Relaxed structures: Ga3Al2P5

One point defect at a time was put into Ga3Al2P5: Ga-on-Al antisite (site 1 of 2); P vacancy (site 2 of 5). The perfect cell has 30 atoms. Its lattice was held, and the atoms relaxed.

Ga3Al2P5 (Cm), relaxed in PBEsol (VASP):
{"group": "Cm", "cell": {"a": 6.676, "b": 3.855, "c": 15.887, "beta": 98.05}, "sites": [["Al", "2a", 0.1003, 0.5, 0.8005], ["Al", "2a", 0.1998, 0, 0.5994], ["Ga", "2a", 0.0003, 0, 0.0008], ["Ga", "2a", 0.2997, 0.5, 0.3992], ["Ga", "2a", 0.3999, 0, 0.2001], ["P", "2a", 0.0499, 0.5, 0.6499], ["P", "2a", 0.1497, 0, 0.4491], ["P", "2a", 0.2498, 0.5, 0.2496], ["P", "2a", 0.3502, 0, 0.0505], ["P", "2a", 0.4504, 0.5, 0.8508]]}

A neutral Ga-on-Al antisite (site 1 of 2) in Ga3Al2P5 (Cm), 30-atom cell, relaxed in PBEsol (VASP):
30
Lattice="-5.7819 3.3382 0 0 6.6763 0 -1.9273 -1.1127 -15.7299" pbc="T T T"
Ga -3.855 2.224 -15.72
Ga -5.78 5.564 -15.721
Ga -1.929 5.565 -15.72
P -1.926 1.113 -14.938
P -3.855 4.45 -14.938
P -5.782 7.789 -14.938
Ga -1.927 1.113 -12.583
Ga -3.854 4.451 -12.584
Ga -5.782 7.789 -12.584
P -5.781 3.338 -11.803
P -1.927 3.339 -11.803
P -3.854 6.676 -11.803
Ga -5.781 3.338 -9.449
Ga -1.927 3.339 -9.449
Ga -3.855 6.676 -9.45
P -3.853 2.225 -8.663
P -5.783 5.563 -8.663
P -1.927 5.565 -8.663
Al -3.853 2.225 -6.298
Al -5.783 5.563 -6.298
Al -1.927 5.565 -6.298
P -1.927 1.113 -5.501
P -3.854 4.451 -5.507
P -5.782 7.789 -5.507
Ga -1.928 1.112 -3.136
Al -3.856 4.45 -3.139
Al -5.783 7.789 -3.139
P -5.787 3.34 -2.349
P -1.928 3.333 -2.349
P -3.852 6.678 -2.349

A neutral P vacancy (site 2 of 5) in Ga3Al2P5 (Cm), 30-atom cell, spin-polarized, relaxed in PBEsol (VASP):
29
Lattice="-5.7819 3.3382 0 0 6.6763 0 -1.9273 -1.1127 -15.7299" pbc="T T T"
P -1.915 1.12 -14.958
P -3.856 4.432 -14.973
P -5.799 7.797 -14.973
Ga -1.921 1.117 -12.568
Ga -3.854 4.445 -12.591
Ga -5.786 7.793 -12.591
P -5.772 3.333 -11.767
P -1.927 3.35 -11.767
P -3.861 6.672 -11.784
Ga -5.775 3.334 -9.382
Ga -1.927 3.346 -9.382
Ga -3.861 6.673 -9.398
P -3.828 2.205 -8.567
P -5.808 5.549 -8.565
P -1.931 5.597 -8.567
Al -3.709 2.127 -6.172
Al -5.919 5.484 -6.168
Al -1.94 5.739 -6.172
P -3.852 4.439 -5.518
P -5.791 7.797 -5.518
Al -1.924 1.115 -3.468
Al -3.851 4.451 -3.162
Al -5.78 7.792 -3.162
P -1.923 3.284 -2.439
P -5.826 3.369 -2.439
P -3.807 6.704 -2.442
Ga -3.832 6.69 -0.051
Ga -0.028 0.018 -0.049
Ga -1.926 3.305 -0.049
